Relaxed structures: Co3ZnGa2

In Co3ZnGa2, a fraction x of the Zn atoms was replaced by Li. Every composition used one cell of 12 atoms with 2 of these sites, and the atoms and the lattice relaxed.

Co3ZnGa2 (P4/mmm), relaxed in r2SCAN (our DFT code):
{"group": "P4/mmm", "cell": {"a": 2.841, "c": 8.508}, "sites": [["Co", "1a", 0, 0, 0], ["Co", "2g", 0, 0, 0.3289], ["Ga", "2h", 0.5, 0.5, 0.1695], ["Zn", "1d", 0.5, 0.5, 0.5]]}

Co3ZnGa2 (P4/mmm), relaxed in LDA (GPAW):
{"group": "P4/mmm", "cell": {"a": 2.817, "c": 8.409}, "sites": [["Co", "1a", 0, 0, 0], ["Co", "2g", 0, 0, 0.3315], ["Ga", "2h", 0.5, 0.5, 0.1703], ["Zn", "1d", 0.5, 0.5, 0.5]]}

Co3ZnGa2 (P4/mmm), relaxed in r2SCAN+rVV10 (our DFT code):
{"group": "P4/mmm", "cell": {"a": 2.832, "c": 8.479}, "sites": [["Co", "1a", 0, 0, 0], ["Co", "2g", 0, 0, 0.3292], ["Ga", "2h", 0.5, 0.5, 0.1695], ["Zn", "1d", 0.5, 0.5, 0.5]]}

Co3ZnGa2 (P4/mmm), relaxed in HISS (our DFT code):
{"group": "P4/mmm", "cell": {"a": 2.821, "c": 8.468}, "sites": [["Co", "1a", 0, 0, 0], ["Co", "2g", 0, 0, 0.3255], ["Ga", "2h", 0.5, 0.5, 0.1695], ["Zn", "1d", 0.5, 0.5, 0.5]]}

Co3ZnGa2 (P4/mmm), relaxed in HSE06 (our DFT code):
{"group": "P4/mmm", "cell": {"a": 2.841, "c": 8.522}, "sites": [["Co", "1a", 0, 0, 0], ["Co", "2g", 0, 0, 0.326], ["Ga", "2h", 0.5, 0.5, 0.1695], ["Zn", "1d", 0.5, 0.5, 0.5]]}

Co6LiZnGa4 (I4/mmm), relaxed in PBEsol (our DFT code):
{"group": "I4/mmm", "cell": {"a": 4.008, "c": 16.795}, "sites": [["Co", "4d", 0, 0.5, 0.25], ["Co", "8g", 0, 0.5, 0.0839], ["Ga", "4e", 0, 0, 0.165], ["Ga", "4e", 0, 0, 0.3375], ["Li", "2b", 0, 0, 0.5], ["Zn", "2a", 0, 0, 0]]}

Co6LiZnGa4 (I4/mmm), relaxed in LDA (GPAW):
{"group": "I4/mmm", "cell": {"a": 3.983, "c": 16.641}, "sites": [["Co", "4d", 0, 0.5, 0.25], ["Co", "8g", 0, 0.5, 0.0829], ["Ga", "4e", 0, 0, 0.1647], ["Ga", "4e", 0, 0, 0.3379], ["Li", "2b", 0, 0, 0.5], ["Zn", "2a", 0, 0, 0]]}

Co6LiZnGa4 (I4/mmm), relaxed in r2SCAN+rVV10 (our DFT code):
{"group": "I4/mmm", "cell": {"a": 4.002, "c": 16.794}, "sites": [["Co", "4d", 0, 0.5, 0.25], ["Co", "8g", 0, 0.5, 0.0841], ["Ga", "4e", 0, 0, 0.1649], ["Ga", "4e", 0, 0, 0.3375], ["Li", "2b", 0, 0, 0.5], ["Zn", "2a", 0, 0, 0]]}

Co6LiZnGa4 (I4/mmm), relaxed in HISS (our DFT code):
{"group": "I4/mmm", "cell": {"a": 3.98, "c": 16.851}, "sites": [["Co", "4d", 0, 0.5, 0.25], ["Co", "8g", 0, 0.5, 0.0865], ["Ga", "4e", 0, 0, 0.1649], ["Ga", "4e", 0, 0, 0.3369], ["Li", "2b", 0, 0, 0.5], ["Zn", "2a", 0, 0, 0]]}

Co6LiZnGa4 (I4/mmm), relaxed in HSE06 (our DFT code):
{"group": "I4/mmm", "cell": {"a": 4.009, "c": 16.924}, "sites": [["Co", "4d", 0, 0.5, 0.25], ["Co", "8g", 0, 0.5, 0.0859], ["Ga", "4e", 0, 0, 0.1649], ["Ga", "4e", 0, 0, 0.3372], ["Li", "2b", 0, 0, 0.5], ["Zn", "2a", 0, 0, 0]]}

Co3LiGa2 (P4/mmm), spin-polarized, relaxed in r2SCAN (our DFT code) (doubtful):
{"group": "P4/mmm", "cell": {"a": 2.946, "c": 7.962}, "sites": [["Co", "1a", 0, 0, 0], ["Co", "2g", 0, 0, 0.3506], ["Ga", "2h", 0.5, 0.5, 0.1744], ["Li", "1d", 0.5, 0.5, 0.5]]}

Co3LiGa2 (P4/mmm), spin-polarized, relaxed in PBEsol (our DFT code):
{"group": "P4/mmm", "cell": {"a": 2.841, "c": 8.223}, "sites": [["Co", "1a", 0, 0, 0], ["Co", "2g", 0, 0, 0.3394], ["Ga", "2h", 0.5, 0.5, 0.1772], ["Li", "1d", 0.5, 0.5, 0.5]]}

Co3LiGa2 (P4/mmm), spin-polarized, relaxed in r2SCAN+rVV10 (our DFT code) (doubtful):
{"group": "P4/mmm", "cell": {"a": 2.931, "c": 7.911}, "sites": [["Co", "1a", 0, 0, 0], ["Co", "2g", 0, 0, 0.3512], ["Ga", "2h", 0.5, 0.5, 0.1746], ["Li", "1d", 0.5, 0.5, 0.5]]}

Co3LiGa2 (P4/mmm), spin-polarized, relaxed in HSE06 (our DFT code) (doubtful):
{"group": "P4/mmm", "cell": {"a": 2.993, "c": 8.594}, "sites": [["Co", "1a", 0, 0, 0], ["Co", "2g", 0, 0, 0.3497], ["Ga", "2h", 0.5, 0.5, 0.1707], ["Li", "1d", 0.5, 0.5, 0.5]]}
